Relaxed structures from a DFT study of P on O's site in PbTiO3 (P4mm)

They can include metastable forms and reference structures, such as a clean host or a free molecule. Learned potentials proposed many of the starting structures, and made any amorphous part.

A periodic cell (O35PPb12Ti12, charge -1), relaxed in DD-RSH-CAM:
60
Lattice="7.6846 -3.8423 4.4826 3.8423 7.6846 -4.4826 -3.8423 7.6846 4.4826" pbc="T T T"
O 3.831 5.772 -2.837
Ti 5.773 5.786 -2.415
O 1.89 5.788 -0.691
O 5.755 5.904 -0.701
O 2.038 9.574 -0.683
O 1.932 1.949 -0.587
Pb 11.454 3.782 0.036
Pb 3.894 3.939 0.071
Pb 7.681 3.864 0.146
Pb 3.844 7.709 0.108
Pb 7.65 7.689 0.102
Pb 3.845 11.495 0.117
Pb 0 7.693 0.21
Pb 0.002 11.502 0.18
O 1.915 -0.013 1.473
O -0.026 1.917 1.481
O 3.851 1.933 1.48
O 1.902 3.876 1.471
O 7.67 1.916 1.645
O 9.604 3.84 1.626
O 5.76 3.86 1.646
O 5.755 -0.007 1.652
Ti 1.904 1.921 1.685
O 3.848 5.714 1.744
O 7.687 5.723 1.746
O -0.014 5.751 1.661
O 0.001 9.608 1.709
O 5.763 7.647 1.829
O 1.87 7.673 1.768
O 3.807 9.587 1.829
O 1.882 11.526 1.769
Ti 5.727 1.931 2.04
Ti 9.593 1.931 2.088
Ti 1.932 5.74 2.11
Ti 9.614 5.776 2.087
Ti 5.778 5.773 2.214
Ti 1.935 9.606 2.218
Ti 5.751 9.587 2.202
O 5.658 1.936 3.756
O 1.906 5.623 3.821
O 5.735 -1.901 3.902
O -1.895 5.73 3.925
O 5.8 5.742 3.925
O 1.928 9.608 3.927
O 5.748 9.58 3.937
P 1.922 1.921 3.955
Pb 7.605 0.086 4.55
Pb 3.828 3.813 4.615
Pb 0.069 7.606 4.552
Pb 3.862 7.665 4.651
O 5.801 0.01 6.214
O 0.009 5.807 6.199
O 5.77 7.676 6.16
O 3.872 1.921 6.32
O 5.806 3.842 6.266
O 1.914 3.864 6.324
O 3.848 5.797 6.255
Ti 5.747 1.907 6.698
Ti 1.915 5.747 6.675
Ti 5.755 5.749 6.657

A periodic cell (O35PPb12Ti12, charge +1), relaxed in DD-RSH-CAM:
60
Lattice="7.6846 -3.8423 4.4826 3.8423 7.6846 -4.4826 -3.8423 7.6846 4.4826" pbc="T T T"
O 3.826 5.747 -2.886
Ti 5.765 5.772 -2.501
O 5.75 5.845 -0.777
O 1.968 9.558 -0.666
O 2.011 5.827 -0.649
O 2.12 1.976 -0.515
Pb 3.856 4.045 0.006
Pb 7.63 7.525 0.144
Pb 3.871 7.7 0.094
Pb -0.001 11.48 0.139
Pb 3.886 11.521 0.089
Pb 7.588 3.779 0.185
Pb 0.007 7.73 0.181
O 1.903 -0.039 1.374
Ti 1.705 1.885 1.446
O 1.898 3.899 1.395
O -0.085 1.889 1.522
O 9.589 3.815 1.63
O -0.001 5.778 1.638
O 3.859 5.78 1.632
O 3.904 9.596 1.646
O 1.94 11.517 1.638
O 5.659 3.799 1.745
O 1.924 7.692 1.658
O 0.01 9.636 1.692
O 5.672 0.052 1.765
O 7.634 1.913 1.784
O 7.628 5.675 1.778
O 5.795 7.663 1.761
Ti 1.922 5.74 2.036
Ti 9.593 1.934 2.125
Ti 9.546 5.747 2.114
Ti 1.963 9.607 2.122
Ti 5.732 5.769 2.228
Ti -1.88 9.624 2.22
Ti 5.782 9.581 2.212
O 3.625 1.929 2.328
Ti 5.693 1.941 2.292
P 2.429 1.969 3.581
O 1.911 5.692 3.764
O 1.949 9.608 3.824
O 5.662 -1.971 3.921
O -1.784 5.698 3.893
O 5.728 5.804 3.93
O 5.678 9.591 3.936
O 5.806 1.954 3.995
Pb 7.54 0.169 4.527
Pb 0.063 7.48 4.47
Pb 7.507 11.36 4.458
Pb 3.852 3.998 4.728
Pb 3.805 7.719 4.734
O 0.028 5.754 6.092
O 5.783 -0.015 6.209
O 5.776 7.687 6.216
O 1.953 3.859 6.267
O 5.814 3.893 6.33
O 3.866 1.942 6.405
O 3.848 5.84 6.357
Ti 5.741 1.907 6.661
Ti 1.902 5.754 6.709

A periodic cell (O35PPb12Ti12, charge +6, atomic moments summing to 0.8 μB), relaxed in r2SCAN:
60
Lattice="7.6846 -3.8423 4.4826 3.8423 7.6846 -4.4826 -3.8423 7.6846 4.4826" pbc="T T T"
O 3.788 5.78 -2.662
Ti 5.774 5.717 -2.262
Ti 1.904 5.766 -2.198
O 1.835 9.588 -0.66
O 5.738 5.756 -0.497
O 1.873 5.8 -0.35
O 1.895 1.974 -0.31
Pb 4.026 3.851 -0.076
Pb 3.887 7.781 -0.036
Pb 0.16 7.994 -0.031
Pb 3.288 11.478 -0.035
Pb 7.747 3.806 0.082
Pb -0.15 11.524 0.184
O 5.711 7.741 1.536
O 5.738 -0.082 1.558
O -0.01 2.002 1.649
O 3.786 1.99 1.596
O 3.774 5.673 1.58
O 7.679 5.778 1.559
Ti 1.893 1.744 1.655
O 7.721 1.868 1.684
O 5.761 3.835 1.699
O 9.571 3.814 1.741
O 0.002 5.65 1.678
Ti 1.881 5.946 1.675
O 3.81 9.651 1.7
O 1.904 -0.033 1.757
O 1.908 7.729 1.753
O -0.022 9.597 1.794
O 1.826 11.519 1.837
Ti 5.777 1.884 1.902
Ti 5.792 5.802 1.915
Ti 9.592 5.773 2.016
Ti 5.758 9.536 2.085
Ti -1.95 9.602 2.35
Ti 1.94 9.653 2.279
O 1.85 2.576 3.527
O 1.862 5.195 3.572
O 5.74 1.744 3.704
O 5.83 5.909 3.714
O 5.797 9.595 3.84
O 5.749 -1.919 3.884
O -2.032 5.718 3.962
O 1.939 9.602 4.043
P 2.329 3.872 4.194
Pb 4.829 3.835 4.324
Pb 7.434 0.094 4.414
Pb 3.896 0.037 4.477
Pb 0.018 7.518 4.479
Pb 7.555 11.344 4.529
Pb 3.966 7.635 4.6
O 1.894 3.85 5.694
O 5.701 0.018 6.121
O 3.821 1.982 6.12
O -0.021 5.71 6.188
O 3.876 5.721 6.234
O 5.747 7.68 6.334
O 5.826 3.855 6.456
Ti 1.928 5.812 6.612
Ti 5.693 1.909 6.671

A periodic cell (O35PPb12Ti12, charge +4, atomic moments summing to 0.7 μB), relaxed in r2SCAN:
60
Lattice="7.6846 -3.8423 4.4826 3.8423 7.6846 -4.4826 -3.8423 7.6846 4.4826" pbc="T T T"
O 3.85 5.754 -2.793
Ti 5.759 5.808 -2.391
O 1.98 5.82 -0.552
O 5.774 5.781 -0.613
O 1.905 9.552 -0.519
O 1.891 1.964 -0.425
Pb 3.877 4.083 -0.087
Pb 7.754 3.993 -0.007
Pb -0.004 7.727 0.179
Pb 3.759 7.676 0.168
Pb 0.036 11.455 0.154
Pb 3.801 11.498 0.174
Pb 7.549 7.507 0.276
Ti 1.683 1.886 1.433
O 5.709 -0.009 1.533
O 3.815 2.011 1.509
Ti 5.965 1.912 1.556
O -0.119 1.953 1.633
O 5.765 3.835 1.587
O 1.886 0.027 1.659
O 7.734 1.865 1.746
O 1.844 3.807 1.661
O 9.59 3.84 1.684
O 3.812 5.726 1.688
O -0.093 5.775 1.698
O 1.911 7.682 1.726
O 1.928 11.487 1.74
O 7.635 5.714 1.782
O 5.716 7.657 1.84
O 0.011 9.573 1.816
O 3.845 9.587 1.769
Ti 1.874 5.682 2.108
Ti 9.655 1.936 2.157
Ti 5.7 5.691 2.215
Ti 9.537 5.742 2.203
Ti -1.907 9.632 2.24
Ti 1.948 9.592 2.221
Ti 5.747 9.577 2.292
P 3.751 2.115 3.093
O 5.27 1.847 3.476
O 5.604 -1.787 3.947
O 1.867 5.708 3.877
O -1.933 5.703 4.01
O 5.693 5.677 3.988
O 1.995 9.594 4.048
O 5.755 9.58 4.055
Pb 0.073 7.449 4.376
Pb 7.442 0.123 4.524
Pb 4.003 7.562 4.522
Pb 7.52 11.374 4.483
Pb 3.792 4.112 4.892
O -0.025 5.766 6.116
O 5.678 0.017 6.224
O 3.774 1.954 6.246
O 5.807 7.664 6.235
O 1.862 3.865 6.345
O 5.716 3.876 6.327
O 3.834 5.89 6.391
Ti 5.688 1.904 6.73
Ti 1.857 5.835 6.669
